TiSn4Se10 (P-3m1)

The starting structure is that of SnSe2 (P-3m1), with 1/5 of the Sn replaced by Ti in one ordered arrangement.

Method
r2SCAN+D3(BJ): meta-GGA DFT (our DFT code), gave the structure
rVV10: plane-wave DFT (our DFT code), relaxed for itself
PET-OMAD-S+D3(BJ): machine-learned potential, relaxed for itself
optPBE-vdW: plane-wave DFT (VASP), relaxed for itself

Computing times, on virtual CPUs of a shared AMD EPYC server
Method | k-points | One run
r2SCAN+D3(BJ) (our DFT code) | 8×8×1 | 59 s on 2 CPUs
r2SCAN+D3(BJ) (VASP) | 8×8×1 | not given
rVV10 (our DFT code) | 8×8×1 | 58 s on 1 CPU
optPBE-vdW (VASP) | 8×8×1 | not given
r2SCAN+rVV10 (VASP) | 8×8×1 | not given
HSE06+D3(BJ) (our DFT code) | 3×3×1 | 51 s on 2 CPUs
HSE06+D3(BJ) (VASP) | 3×3×1 | not given
PET-OMAD-S+D3(BJ) | n/a | under 1 s on 1 CPU
One run is the wall time to compute the 15-atom cell from scratch, at fixed geometry with those k-points, plus any analysis of its bands, orbitals and charges, which differs between methods. Semilocal runs correct the energies, forces and stresses of HSE06+D3(BJ) (our DFT code) and HSE06+D3(BJ) (VASP) for a coarse k-mesh, and a single run's time leaves them out.

optPBE-vdW is a nonlocal van der Waals functional whose exchange was fitted to molecular dimers.

Structure
data_TiSn4Se10
_symmetry_space_group_name_H-M 'P-3m1'
_symmetry_Int_Tables_number 164
_cell_length_a 3.777
_cell_length_b 3.777
_cell_length_c 30.947
_cell_angle_alpha 90
_cell_angle_beta 90
_cell_angle_gamma 120
loop_
_atom_site_label
_atom_site_fract_x
_atom_site_fract_y
_atom_site_fract_z
Ti1 0 0 0
Se1 0.6667 0.3333 0.0459
Se2 0.3333 0.6667 0.1438
Se3 0.3333 0.6667 0.347
Se4 0.6667 0.3333 0.2465
Se5 0.6667 0.3333 0.4497
Sn1 0 0 0.1951
Sn2 0 0 0.3984

Ti has 6 Se at 2.60 Å; Sn has 6 Se at 2.70 Å.

Properties
Method | Formation energy (eV/atom) | Bulk modulus (GPa) | Shear modulus (GPa)
r2SCAN+D3(BJ) | −0.596 | n/a | n/a
rVV10 | −0.436 | 35 | 17
PET-OMAD-S+D3(BJ) | −0.494 | 47 | 25
optPBE-vdW | −0.478 | 27 | 16

Stability
At 0 K, rVV10 finds it unstable, with imaginary vibration at the zone centre (down to 31i cm⁻¹).